Relaxed structures: HfMoCN

In HfMoCN, every Mo atom was replaced by Al, Ti or W. Each began in the structure of HfMoCN, and the atoms and the lattice relaxed within its symmetry.

HfMoCN (P3m1), relaxed in r2SCAN+D3(BJ)-ATM (our DFT code):
{"group": "P3m1", "cell": {"a": 2.985, "c": 5.75}, "sites": [["C", "1b", "1/3", "2/3", 0.9809], ["Hf", "1c", "2/3", "1/3", 0.2506], ["Mo", "1c", "2/3", "1/3", 0.7527], ["N", "1b", "1/3", "2/3", 0.5158]]}

HfAlCN (P3m1), unstable to distortion according to a learned potential, relaxed in PBEsol (our DFT code):
{"group": "P3m1", "cell": {"a": 3.06, "c": 5.435}, "sites": [["Al", "1c", "2/3", "1/3", 0.7392], ["C", "1b", "1/3", "2/3", 0.999], ["Hf", "1c", "2/3", "1/3", 0.2319], ["N", "1b", "1/3", "2/3", 0.53]]}

HfAlCN (P3m1), unstable to distortion according to a learned potential, relaxed in PBE (VASP):
{"group": "P3m1", "cell": {"a": 3.084, "c": 5.482}, "sites": [["Al", "1c", "2/3", "1/3", 0.7387], ["C", "1b", "1/3", "2/3", 0.9997], ["Hf", "1c", "2/3", "1/3", 0.231], ["N", "1b", "1/3", "2/3", 0.5307]]}

HfAlCN (P3m1), unstable to distortion according to a learned potential, relaxed in r2SCAN+D3(BJ)-ATM (our DFT code):
{"group": "P3m1", "cell": {"a": 3.062, "c": 5.461}, "sites": [["Al", "1c", "2/3", "1/3", 0.7361], ["C", "1b", "1/3", "2/3", 0.0016], ["Hf", "1c", "2/3", "1/3", 0.2297], ["N", "1b", "1/3", "2/3", 0.5326]]}

HfTiCN (P3m1), relaxed in r2SCAN (our DFT code):
{"group": "P3m1", "cell": {"a": 3.066, "c": 5.591}, "sites": [["C", "1b", "1/3", "2/3", 0.9881], ["Hf", "1c", "2/3", "1/3", 0.25], ["N", "1b", "1/3", "2/3", 0.508], ["Ti", "1c", "2/3", "1/3", 0.754]]}

HfTiCN (P3m1), relaxed in r2SCAN+D3(BJ)-ATM (our DFT code):
{"group": "P3m1", "cell": {"a": 3.058, "c": 5.581}, "sites": [["C", "1b", "1/3", "2/3", 0.988], ["Hf", "1c", "2/3", "1/3", 0.25], ["N", "1b", "1/3", "2/3", 0.5082], ["Ti", "1c", "2/3", "1/3", 0.7538]]}

HfWCN (P3m1), relaxed in r2SCAN+D3(BJ)-ATM (our DFT code):
{"group": "P3m1", "cell": {"a": 2.981, "c": 5.779}, "sites": [["C", "1b", "1/3", "2/3", 0.9799], ["Hf", "1c", "2/3", "1/3", 0.2494], ["N", "1b", "1/3", "2/3", 0.5173], ["W", "1c", "2/3", "1/3", 0.7534]]}

HfTiCN (P3m1), held on the lattice of HfMoCN, relaxed in r2SCAN (our DFT code):
{"group": "P3m1", "cell": {"a": 2.991, "c": 5.76}, "sites": [["C", "1b", "1/3", "2/3", 0.985], ["Hf", "1c", "2/3", "1/3", 0.251], ["N", "1b", "1/3", "2/3", 0.5096], ["Ti", "1c", "2/3", "1/3", 0.7544]]}

HfTiCN (P3m1), held on the lattice of HfMoCN, relaxed in PBEsol (our DFT code):
{"group": "P3m1", "cell": {"a": 2.97, "c": 5.734}, "sites": [["C", "1b", "1/3", "2/3", 0.985], ["Hf", "1c", "2/3", "1/3", 0.2509], ["N", "1b", "1/3", "2/3", 0.5112], ["Ti", "1c", "2/3", "1/3", 0.7529]]}

HfTiCN (P3m1), held on the lattice of HfMoCN, relaxed in PBE (VASP):
{"group": "P3m1", "cell": {"a": 2.998, "c": 5.772}, "sites": [["C", "1b", "1/3", "2/3", 0.9855], ["Hf", "1c", "2/3", "1/3", 0.2512], ["N", "1b", "1/3", "2/3", 0.5092], ["Ti", "1c", "2/3", "1/3", 0.7541]]}

HfTiCN (P3m1), held on the lattice of HfMoCN, relaxed in r2SCAN+D3(BJ)-ATM (our DFT code):
{"group": "P3m1", "cell": {"a": 2.985, "c": 5.75}, "sites": [["C", "1b", "1/3", "2/3", 0.9849], ["Hf", "1c", "2/3", "1/3", 0.2509], ["N", "1b", "1/3", "2/3", 0.5098], ["Ti", "1c", "2/3", "1/3", 0.7543]]}
